Tetragonal Zr3PdZn2 from first principles

The starting structure is a calculated one from the Open Quantum Materials Database.

r2SCAN: meta-GGA DFT (our DFT code), gave the structure
PBEsol: plane-wave DFT (our DFT code), relaxed for itself

Computing times, on virtual CPUs of a shared AMD EPYC server
Method | k-points | One run
r2SCAN (our DFT code) | 11×11×4 | 45 s on 1 CPU
PBEsol (our DFT code) | 11×11×4 | 37 s on 1 CPU
r2SCAN+D3(BJ)-ATM+SOC (our DFT code) | 11×11×4 | 2.2 min on 1 CPU
HSE06 (our DFT code) | 9×9×3 | 52 s on 4 CPUs
One run is the wall time to compute the 6-atom cell from scratch, at fixed geometry with those k-points, plus any analysis of its bands, orbitals and charges, which differs between methods.

The plasma energy is the unscreened one, from the bands' slopes on the Fermi surface, which was sampled on a fine grid of its own, and not on the k-mesh. It is not the plasmon's energy, which is shifted by transitions between bands. Among metals that have been measured, Drude fits to optical data mostly come within 10% of such values for simple and noble metals. They are up to about 40% lower for transition metals and their compounds, and lower still for strongly correlated ones. The mean over directions is a root mean square, and can be far from the value in any one direction: here the values in the basal plane and along c differ by a factor of up to 1.6. The resistivity is only the part that phonons cause in a perfect, ordered crystal, by the Boltzmann equation with harmonic phonons and no thermal expansion. In tests, half of 74 compounds measured 1.1 to 2 times r2SCAN's value, or 1.2 to 2.1 times PBEsol's, in part from their defects. A quarter measured more, carbides often several times as much, and a few about a third less than was computed. The mean over directions is the inverse of the mean conductivity, and is near a polycrystal's value.

Property | r2SCAN | PBEsol
Formation energy (eV/atom) | −0.395 | −0.377
Volume per atom (Å³) | 18.62 | 18.08
Resistivity from phonons at 300 K (mean over directions), in μΩ cm | 78.5 | 66.2
Drude plasma energy (mean over directions), in eV | 3.03 | 3.17

It has no band gap in r2SCAN, and the states at the Fermi level are mainly Zr d. It has none in HSE06 either. VdW-DF2 in the program VASP disagrees on the volume per atom, giving 20.17 Å³.

At 0 K, r2SCAN finds no imaginary vibration in a supercell of 192 atoms.

The crystal is tetragonal (P4mm). Its primitive cell in extended XYZ format, in Å:
6
Lattice="3.3642 0 0 0 3.3642 0 0 0 9.8724" pbc="T T T"
Zn 0 0 6.973
Zn 1.682 1.682 1.611
Zr 0 0 9.852
Zr 0 0 3.289
Zr 1.682 1.682 5.32
Pd 1.682 1.682 8.294